Relaxed structures: C5H3I2N

Hydrostatic pressure was applied to C5H3I2N. The atoms and the lattice relaxed at each pressure.

C5H3I2N (Fmm2), relaxed in PBEsol+D3(BJ) (VASP):
{"group": "Fmm2", "cell": {"a": 6.474, "b": 16.567, "c": 5.995}, "sites": [["C", "4a", 0, 0, 0.3358], ["C", "8c", 0, 0.0685, 0.6841], ["C", "8c", 0, 0.0727, 0.4523], ["H", "4a", 0, 0, 0.1518], ["H", "8c", 0, 0.1306, 0.3645], ["I", "8c", 0, 0.1757, 0.8743], ["N", "4a", 0, 0, 0.7976]]}

C5H3I2N (Fmm2), relaxed in LDA (CP2K):
{"group": "Fmm2", "cell": {"a": 6.501, "b": 16.766, "c": 5.964}, "sites": [["C", "4a", 0, 0, 0.3358], ["C", "8c", 0, 0.0672, 0.6835], ["C", "8c", 0, 0.0715, 0.4523], ["H", "4a", 0, 0, 0.1508], ["H", "8c", 0, 0.1285, 0.3642], ["I", "8c", 0, 0.1744, 0.876], ["N", "4a", 0, 0, 0.797]]}

C5H3I2N (Fmm2), at 1 GPa, relaxed in HSE06+D3 (VASP):
{"group": "Fmm2", "cell": {"a": 6.65, "b": 16.822, "c": 6.095}, "sites": [["C", "4a", 0, 0, 0.34], ["C", "8c", 0, 0.0671, 0.6812], ["C", "8c", 0, 0.0711, 0.4543], ["H", "4a", 0, 0, 0.1617], ["H", "8c", 0, 0.1274, 0.3692], ["I", "8c", 0, 0.1721, 0.8656], ["N", "4a", 0, 0, 0.7931]]}

C5H3I2N (Fmm2), at 1 GPa, relaxed in rVV10 (our DFT code):
{"group": "Fmm2", "cell": {"a": 6.438, "b": 16.769, "c": 6.047}, "sites": [["C", "4a", 0, 0, 0.3362], ["C", "8c", 0, 0.0678, 0.6824], ["C", "8c", 0, 0.072, 0.4522], ["H", "4a", 0, 0, 0.1553], ["H", "8c", 0, 0.1288, 0.3657], ["I", "8c", 0, 0.1752, 0.8737], ["N", "4a", 0, 0, 0.796]]}

C5H3I2N (Fmm2), at 1 GPa, relaxed in r2SCAN+D3(BJ) (our DFT code):
{"group": "Fmm2", "cell": {"a": 6.465, "b": 16.786, "c": 6.058}, "sites": [["C", "4a", 0, 0, 0.3381], ["C", "8c", 0, 0.0672, 0.6815], ["C", "8c", 0, 0.0715, 0.4531], ["H", "4a", 0, 0, 0.1587], ["H", "8c", 0, 0.128, 0.3679], ["I", "8c", 0, 0.1732, 0.8696], ["N", "4a", 0, 0, 0.7944]]}

C5H3I2N (Fmm2), at 1 GPa, relaxed in PBEsol+D3(BJ) (VASP):
{"group": "Fmm2", "cell": {"a": 6.254, "b": 16.364, "c": 5.922}, "sites": [["C", "4a", 0, 0, 0.3334], ["C", "8c", 0, 0.0694, 0.6855], ["C", "8c", 0, 0.0736, 0.4511], ["H", "4a", 0, 0, 0.147], ["H", "8c", 0, 0.1321, 0.3621], ["I", "8c", 0, 0.1774, 0.8788], ["N", "4a", 0, 0, 0.8001]]}

C5H3I2N (Fmm2), at 1 GPa, relaxed in LDA (CP2K):
{"group": "Fmm2", "cell": {"a": 6.28, "b": 16.549, "c": 5.899}, "sites": [["C", "4a", 0, 0, 0.3336], ["C", "8c", 0, 0.0681, 0.6847], ["C", "8c", 0, 0.0724, 0.4512], ["H", "4a", 0, 0, 0.1465], ["H", "8c", 0, 0.1301, 0.3621], ["I", "8c", 0, 0.1762, 0.88], ["N", "4a", 0, 0, 0.7993]]}

C5H3I2N (Fmm2), at 2 GPa, relaxed in HSE06+D3 (VASP):
{"group": "Fmm2", "cell": {"a": 6.439, "b": 16.566, "c": 6.011}, "sites": [["C", "4a", 0, 0, 0.3373], ["C", "8c", 0, 0.0681, 0.6829], ["C", "8c", 0, 0.0722, 0.4531], ["H", "4a", 0, 0, 0.1566], ["H", "8c", 0, 0.1293, 0.3666], ["I", "8c", 0, 0.1744, 0.8702], ["N", "4a", 0, 0, 0.7961]]}

C5H3I2N (Fmm2), at 2 GPa, relaxed in rVV10 (our DFT code):
{"group": "Fmm2", "cell": {"a": 6.288, "b": 16.61, "c": 5.989}, "sites": [["C", "4a", 0, 0, 0.3344], ["C", "8c", 0, 0.0685, 0.6835], ["C", "8c", 0, 0.0727, 0.4513], ["H", "4a", 0, 0, 0.1516], ["H", "8c", 0, 0.1299, 0.3639], ["I", "8c", 0, 0.1764, 0.877], ["N", "4a", 0, 0, 0.798]]}

C5H3I2N (Fmm2), at 2 GPa, relaxed in r2SCAN+D3(BJ) (our DFT code):
{"group": "Fmm2", "cell": {"a": 6.299, "b": 16.585, "c": 5.987}, "sites": [["C", "4a", 0, 0, 0.3358], ["C", "8c", 0, 0.068, 0.6829], ["C", "8c", 0, 0.0723, 0.452], ["H", "4a", 0, 0, 0.1542], ["H", "8c", 0, 0.1294, 0.3658], ["I", "8c", 0, 0.1749, 0.8737], ["N", "4a", 0, 0, 0.7968]]}

C5H3I2N (Fmm2), at 2 GPa, relaxed in PBEsol+D3(BJ) (VASP):
{"group": "Fmm2", "cell": {"a": 6.108, "b": 16.222, "c": 5.869}, "sites": [["C", "4a", 0, 0, 0.3316], ["C", "8c", 0, 0.07, 0.6865], ["C", "8c", 0, 0.0742, 0.4503], ["H", "4a", 0, 0, 0.1435], ["H", "8c", 0, 0.1332, 0.3604], ["I", "8c", 0, 0.1785, 0.8821], ["N", "4a", 0, 0, 0.8018]]}

C5H3I2N (Fmm2), at 2 GPa, relaxed in LDA (CP2K):
{"group": "Fmm2", "cell": {"a": 6.133, "b": 16.397, "c": 5.85}, "sites": [["C", "4a", 0, 0, 0.332], ["C", "8c", 0, 0.0687, 0.6856], ["C", "8c", 0, 0.0731, 0.4504], ["H", "4a", 0, 0, 0.1433], ["H", "8c", 0, 0.1312, 0.3605], ["I", "8c", 0, 0.1774, 0.883], ["N", "4a", 0, 0, 0.8009]]}

C5H3I2N (Fmm2), at 3 GPa, relaxed in HSE06+D3 (VASP):
{"group": "Fmm2", "cell": {"a": 6.288, "b": 16.397, "c": 5.949}, "sites": [["C", "4a", 0, 0, 0.3353], ["C", "8c", 0, 0.0688, 0.6841], ["C", "8c", 0, 0.0729, 0.4521], ["H", "4a", 0, 0, 0.1527], ["H", "8c", 0, 0.1305, 0.3647], ["I", "8c", 0, 0.1758, 0.8737], ["N", "4a", 0, 0, 0.7982]]}

C5H3I2N (Fmm2), at 3 GPa, relaxed in rVV10 (our DFT code):
{"group": "Fmm2", "cell": {"a": 6.174, "b": 16.482, "c": 5.94}, "sites": [["C", "4a", 0, 0, 0.3328], ["C", "8c", 0, 0.069, 0.6844], ["C", "8c", 0, 0.0732, 0.4506], ["H", "4a", 0, 0, 0.1486], ["H", "8c", 0, 0.1309, 0.3624], ["I", "8c", 0, 0.1774, 0.8799], ["N", "4a", 0, 0, 0.7996]]}

C5H3I2N (Fmm2), at 3 GPa, relaxed in r2SCAN+D3(BJ) (our DFT code):
{"group": "Fmm2", "cell": {"a": 6.176, "b": 16.441, "c": 5.934}, "sites": [["C", "4a", 0, 0, 0.334], ["C", "8c", 0, 0.0686, 0.6839], ["C", "8c", 0, 0.0729, 0.4512], ["H", "4a", 0, 0, 0.1509], ["H", "8c", 0, 0.1305, 0.3641], ["I", "8c", 0, 0.176, 0.8768], ["N", "4a", 0, 0, 0.7986]]}

C5H3I2N (Fmm2), at 3 GPa, relaxed in PBEsol+D3(BJ) (VASP):
{"group": "Fmm2", "cell": {"a": 5.998, "b": 16.108, "c": 5.825}, "sites": [["C", "4a", 0, 0, 0.3302], ["C", "8c", 0, 0.0704, 0.6874], ["C", "8c", 0, 0.0747, 0.4496], ["H", "4a", 0, 0, 0.1406], ["H", "8c", 0, 0.1341, 0.3589], ["I", "8c", 0, 0.1794, 0.8849], ["N", "4a", 0, 0, 0.8032]]}

C5H3I2N (Fmm2), at 3 GPa, relaxed in LDA (CP2K):
{"group": "Fmm2", "cell": {"a": 6.021, "b": 16.277, "c": 5.81}, "sites": [["C", "4a", 0, 0, 0.3307], ["C", "8c", 0, 0.0691, 0.6864], ["C", "8c", 0, 0.0736, 0.4498], ["H", "4a", 0, 0, 0.1407], ["H", "8c", 0, 0.1321, 0.3592], ["I", "8c", 0, 0.1782, 0.8856], ["N", "4a", 0, 0, 0.8022]]}
